Relaxed structures: SiO2

Biaxial strain was applied to SiO2 in the (10-10) plane. Positive strain is tensile. The atoms and the rest of the lattice relaxed, so that the only stress is the imposed one.

SiO2 (P6222), unstable to distortion according to a learned potential, relaxed in SCAN (VASP):
{"group": "P6_222", "cell": {"a": 5.053, "c": 5.535}, "sites": [["O", "6j", 0.2086, 0.4172, 0.5], ["Si", "3c", 0, 0.5, "2/3"]]}

SiO2 (P6222), -1% biaxial strain in the (10-10) plane, relaxed in r2SCAN (VASP):
{"group": "C222", "cell": {"a": 5.011, "b": 8.858, "c": 5.489}, "sites": [["O", "4h", 0, 0.2075, 0.5], ["O", "8l", 0.1886, 0.3954, 0.1658], ["Si", "2b", 0, 0.5, 0], ["Si", "4k", 0.25, 0.25, 0.3314]]}

SiO2 (P6222), -1% biaxial strain in the (10-10) plane, relaxed in PBEsol (VASP):
{"group": "C222", "cell": {"a": 5.035, "b": 8.9, "c": 5.511}, "sites": [["O", "4h", 0, 0.2069, 0.5], ["O", "8l", 0.1893, 0.3957, 0.1658], ["Si", "2b", 0, 0.5, 0], ["Si", "4k", 0.25, 0.25, 0.3314]]}

SiO2 (P6222), -1% biaxial strain in the (10-10) plane, relaxed in SCAN (VASP):
{"group": "C222", "cell": {"a": 5.002, "b": 8.843, "c": 5.479}, "sites": [["O", "4h", 0, 0.2075, 0.5], ["O", "8l", 0.1883, 0.3954, 0.1658], ["Si", "2b", 0, 0.5, 0], ["Si", "4k", 0.25, 0.25, 0.3314]]}

SiO2 (P6222), -1% biaxial strain in the (10-10) plane, relaxed in LDA (SIESTA):
{"group": "C222", "cell": {"a": 4.978, "b": 8.806, "c": 5.463}, "sites": [["O", "4h", 0, 0.2029, 0.5], ["O", "8l", 0.1953, 0.3975, 0.1656], ["Si", "2b", 0, 0.5, 0], ["Si", "4k", 0.25, 0.25, 0.3312]]}

SiO2 (P6222), +1% biaxial strain in the (10-10) plane, relaxed in r2SCAN (VASP):
{"group": "C222", "cell": {"a": 5.113, "b": 8.677, "c": 5.6}, "sites": [["O", "4h", 0, 0.2096, 0.5], ["O", "8l", 0.1861, 0.3961, 0.1674], ["Si", "2b", 0, 0.5, 0], ["Si", "4k", 0.25, 0.25, 0.3352]]}

SiO2 (P6222), +1% biaxial strain in the (10-10) plane, relaxed in PBEsol (VASP):
{"group": "C222", "cell": {"a": 5.137, "b": 8.718, "c": 5.622}, "sites": [["O", "4h", 0, 0.2091, 0.5], ["O", "8l", 0.1868, 0.3963, 0.1674], ["Si", "2b", 0, 0.5, 0], ["Si", "4k", 0.25, 0.25, 0.3352]]}

SiO2 (P6222), +1% biaxial strain in the (10-10) plane, relaxed in SCAN (VASP):
{"group": "C222", "cell": {"a": 5.104, "b": 8.661, "c": 5.59}, "sites": [["O", "4g", 0, 0.2096, 0], ["O", "8l", 0.1858, 0.396, 0.6675], ["Si", "2c", 0, 0.5, 0.5], ["Si", "4k", 0.25, 0.25, 0.8352]]}

SiO2 (P6222), +1% biaxial strain in the (10-10) plane, relaxed in LDA (SIESTA):
{"group": "C222", "cell": {"a": 5.078, "b": 8.611, "c": 5.574}, "sites": [["O", "4g", 0, 0.2051, 0], ["O", "8l", 0.1929, 0.3985, 0.6676], ["Si", "2c", 0, 0.5, 0.5], ["Si", "4k", 0.25, 0.25, 0.8353]]}

SiO2 (P6222), +2% biaxial strain in the (10-10) plane, relaxed in r2SCAN (VASP):
{"group": "C222", "cell": {"a": 5.163, "b": 8.586, "c": 5.655}, "sites": [["O", "4g", 0, 0.2106, 0], ["O", "8l", 0.1849, 0.3965, 0.6682], ["Si", "2c", 0, 0.5, 0.5], ["Si", "4k", 0.25, 0.25, 0.8369]]}

SiO2 (P6222), +2% biaxial strain in the (10-10) plane, relaxed in PBEsol (VASP):
{"group": "C222", "cell": {"a": 5.188, "b": 8.626, "c": 5.678}, "sites": [["O", "4g", 0, 0.2103, 0], ["O", "8l", 0.1856, 0.3967, 0.6682], ["Si", "2c", 0, 0.5, 0.5], ["Si", "4k", 0.25, 0.25, 0.8369]]}

SiO2 (P6222), +2% biaxial strain in the (10-10) plane, relaxed in SCAN (VASP):
{"group": "C222", "cell": {"a": 5.154, "b": 8.57, "c": 5.645}, "sites": [["O", "4g", 0, 0.2107, 0], ["O", "8l", 0.1848, 0.3964, 0.6682], ["Si", "2c", 0, 0.5, 0.5], ["Si", "4k", 0.25, 0.25, 0.837]]}

SiO2 (P6222), +2% biaxial strain in the (10-10) plane, relaxed in LDA (SIESTA):
{"group": "C222", "cell": {"a": 5.128, "b": 8.512, "c": 5.629}, "sites": [["O", "4g", 0, 0.2063, 0], ["O", "8l", 0.1919, 0.3992, 0.6685], ["Si", "2c", 0, 0.5, 0.5], ["Si", "4k", 0.25, 0.25, 0.8372]]}

SiO2 (P6222), +2% biaxial strain in the (10-10) plane, other dimensions held, relaxed in r2SCAN (VASP):
{"group": "C222", "cell": {"a": 5.163, "b": 8.768, "c": 5.655}, "sites": [["O", "4g", 0, 0.2119, 0], ["O", "8l", 0.1825, 0.3948, 0.6673], ["Si", "2c", 0, 0.5, 0.5], ["Si", "4k", 0.25, 0.25, 0.8351]]}

SiO2 (P6222), +2% biaxial strain in the (10-10) plane, other dimensions held, relaxed in PBEsol (VASP):
{"group": "C222", "cell": {"a": 5.188, "b": 8.81, "c": 5.678}, "sites": [["O", "4g", 0, 0.2116, 0], ["O", "8l", 0.183, 0.395, 0.6673], ["Si", "2c", 0, 0.5, 0.5], ["Si", "4k", 0.25, 0.25, 0.8351]]}

SiO2 (P6222), +2% biaxial strain in the (10-10) plane, other dimensions held, relaxed in SCAN (VASP):
{"group": "C222", "cell": {"a": 5.154, "b": 8.752, "c": 5.645}, "sites": [["O", "4g", 0, 0.2119, 0], ["O", "8l", 0.1823, 0.3948, 0.6673], ["Si", "2c", 0, 0.5, 0.5], ["Si", "4k", 0.25, 0.25, 0.8351]]}

SiO2 (P6222), +2% biaxial strain in the (10-10) plane, other dimensions held, relaxed in LDA (SIESTA):
{"group": "C222", "cell": {"a": 5.128, "b": 8.709, "c": 5.629}, "sites": [["O", "4g", 0, 0.2078, 0], ["O", "8l", 0.1889, 0.3971, 0.6674], ["Si", "2c", 0, 0.5, 0.5], ["Si", "4k", 0.25, 0.25, 0.8351]]}
